Monoclinic Ge4Si5C3 from first principles

This crystal was derived from Sn4Si5C3 (Pm; itself made from Si by substitution) by replacing Sn by Ge.

VASP relaxed the cell in r2SCAN, with PBE PAW potentials (C, Si, Ge_d), a 520 eV cutoff, Gaussian smearing of 0.1 eV. A copy was also relaxed with the machine-learned potential PET-OMAD-S.

Computing times, on virtual CPUs of a shared Intel Xeon server
Method | k-points | One run
r2SCAN (VASP) | 5×8×3 | 3.4 min on 4 CPUs
v2-sregTM (VASP) | 5×8×3 | 4.3 min on 2 CPUs
LAK (VASP) | 5×8×3 | 8.7 min on 2 CPUs
HSE06 (VASP) | 6×10×4 | 1.9 h on 16 CPUs
PET-OMAD-S | n/a | under 1 s on 1 CPU
One run is the wall time to compute the 12-atom cell from scratch, at fixed geometry with those k-points, plus any analysis of its bands, orbitals and charges, which differs between methods. HSE06 (VASP) takes its exact exchange from every second k-point along each axis.

A machine-learned potential finds that this structure, once disturbed, distorts and gains at least 146 meV per atom. The formation energy's elemental references include diamond-cubic C.

The crystal is monoclinic (Pm). Its primitive cell in POSCAR format:
Ge4Si5C3
1.0
6.1809 0 0.004
0 3.5932 0
0.0053 0 8.6832
C Si Ge
3 5 4
Direct
0.6579 0 0.8098
0.3693 0 0.4359
0.4927 0.5 0.4994
0.9594 0 0.7616
0.653 0 0.0336
0.8173 0.5 0.1425
0.18 0.5 0.1202
0.3597 0 0.2129
0.514 0.5 0.7278
0.1643 0.5 0.851
0.7928 0.5 0.4101
0.0397 0 0.4952

Property | r2SCAN | PET-OMAD-S
Formation energy (eV/atom) | 0.570 | 0.531
Volume per atom (Å³) | 16.07 | 15.80

It has no band gap in r2SCAN. It has none in HSE06 either.

At 0 K, PET-OMAD-S finds it unstable, with imaginary vibration at the zone centre (down to 562i cm⁻¹). In r2SCAN it is unstable against its elements.